Relaxed structures: CuGaSe2

One point defect at a time was put into CuGaSe2: Cu vacancy; Ga vacancy; Se vacancy. The perfect cell has 32 atoms. Its lattice was held, and the atoms relaxed.

A neutral Cu vacancy in CuGaSe2 (I-42d), 32-atom cell, relaxed in PBEsol (VASP):
{"group": "I-4", "cell": {"a": 7.884, "c": 22.162}, "sites": [["Cu", "2a", 0, 0, 0], ["Cu", "2b", 0, 0, 0.5], ["Cu", "2c", 0, 0.5, 0.25], ["Cu", "8g", 0.241, 0.7492, 0.6275], ["Ga", "4e", 0, 0, 0.2541], ["Ga", "4f", 0, 0.5, 0.0002], ["Ga", "8g", 0.2451, 0.2483, 0.6271], ["Se", "8g", 0.0003, 0.2655, 0.6918], ["Se", "8g", 0.0034, 0.2462, 0.937], ["Se", "8g", 0.0056, 0.7481, 0.1876], ["Se", "8g", 0.0059, 0.2453, 0.4366]]}

A neutral Ga vacancy in CuGaSe2 (I-42d), 32-atom cell, relaxed in PBEsol (VASP):
{"group": "I-4", "cell": {"a": 7.884, "c": 22.162}, "sites": [["Cu", "4e", 0, 0, 0.2569], ["Cu", "4f", 0, 0.5, 0.5005], ["Cu", "8g", 0.2421, 0.2486, 0.627], ["Ga", "2a", 0, 0, 0], ["Ga", "2b", 0, 0, 0.5], ["Ga", "2c", 0, 0.5, 0.25], ["Ga", "8g", 0.2366, 0.7526, 0.6292], ["Se", "8g", 0.0026, 0.7458, 0.9363], ["Se", "8g", 0.0027, 0.2436, 0.188], ["Se", "8g", 0.0044, 0.7449, 0.4369], ["Se", "8g", 0.0073, 0.2624, 0.6922]]}

A neutral Se vacancy in CuGaSe2 (I-42d), 32-atom cell, relaxed in PBEsol (VASP):
{"group": "C2", "cell": {"a": 11.15, "b": 11.15, "c": 12.404, "beta": 116.71}, "sites": [["Cu", "4c", 0.1823, 0.5624, 0.1368], ["Cu", "4c", 0.189, 0.0592, 0.1187], ["Cu", "4c", 0.198, 0.3017, 0.6312], ["Cu", "4c", 0.235, 0.8487, 0.6564], ["Ga", "4c", 0.0385, 0.5659, 0.4102], ["Ga", "4c", 0.0594, 0.8048, 0.8726], ["Ga", "4c", 0.0649, 0.3136, 0.8735], ["Ga", "4c", 0.0673, 0.064, 0.3782], ["Se", "2a", 0, 0.4401, 0], ["Se", "2a", 0, 0.9347, 0], ["Se", "2b", 0, 0.192, 0.5], ["Se", "4c", 0.1146, 0.6745, 0.267], ["Se", "4c", 0.1234, 0.9404, 0.7517], ["Se", "4c", 0.1289, 0.1854, 0.2454], ["Se", "4c", 0.1337, 0.4337, 0.7471], ["Se", "4c", 0.2433, 0.4362, 0.5028], ["Se", "4c", 0.2477, 0.6801, 0.007]]}
